Orthorhombic Sc3Zr from first principles

The starting structure is a calculated one from the Open Quantum Materials Database.

Structure relaxed by r2SCAN in our DFT code. Relaxed separately: the hybrid HSE06 (our DFT code), PBEsol (our DFT code) and the machine-learned potential MACE-MPA-0.

Computing times, on virtual CPUs of a shared AMD EPYC server
Method | k-points | One run
r2SCAN (our DFT code) | 8×6×7 | 96 s on 1 CPU
PBEsol (our DFT code) | 8×6×7 | 51 s on 1 CPU
r2SCAN+rVV10 (VASP) | 8×6×7 | not given
OFR2 (VASP) | 8×6×7 | not given
HSE06 (our DFT code) | 7×5×6 | 61 s on 6 CPUs
MACE-MPA-0 | n/a | under 1 s on 1 CPU
One run is the wall time to compute the 8-atom cell from scratch, at fixed geometry with those k-points, plus any analysis of its bands, orbitals and charges, which differs between methods.

HSE06 tends to make a metal's bands too wide and its moments too large, so a GGA is often nearer to measurement. The density of states is a broadened average over interpolated bands, and can be 20% or more from the value at the Fermi level itself.

{"space_group": "Pmmn (No. 59, origin choice 1)", "abc_angstrom": [5.134, 6.602, 5.729], "angles": [90, 90, 90], "sites": [["Sc", "2a", 0, 0, 0.8371], ["Sc", "4e", 0, 0.2522, 0.3337], ["Zr", "2b", 0.5, 0, 0.1633]]}

Property | Method and value
Formation energy (eV/atom) | r2SCAN gives −0.005, HSE06 gives −0.011, PBEsol gives −0.003, MACE-MPA-0 gives −0.015
Volume per atom (Å³) | r2SCAN gives 24.27, HSE06 gives 24.52, PBEsol gives 23.10, MACE-MPA-0 gives 23.38
Bulk modulus (GPa) | r2SCAN gives 65, PBEsol gives 67, MACE-MPA-0 gives 52
Density of states within 0.4 eV of E_F (states/eV per atom) | r2SCAN gives 1.46, HSE06 gives 1.15, PBEsol gives 1.51
Shear modulus (GPa) | r2SCAN gives 35, PBEsol gives 37, MACE-MPA-0 gives 40
Debye temperature from elasticity (K) | r2SCAN gives 343, PBEsol gives 351, MACE-MPA-0 gives 364

It has no band gap in r2SCAN, and the states at the Fermi level are mainly Sc d and Zr d. It has none in HSE06 either.

At 0 K, PBEsol finds no imaginary vibration at the zone centre.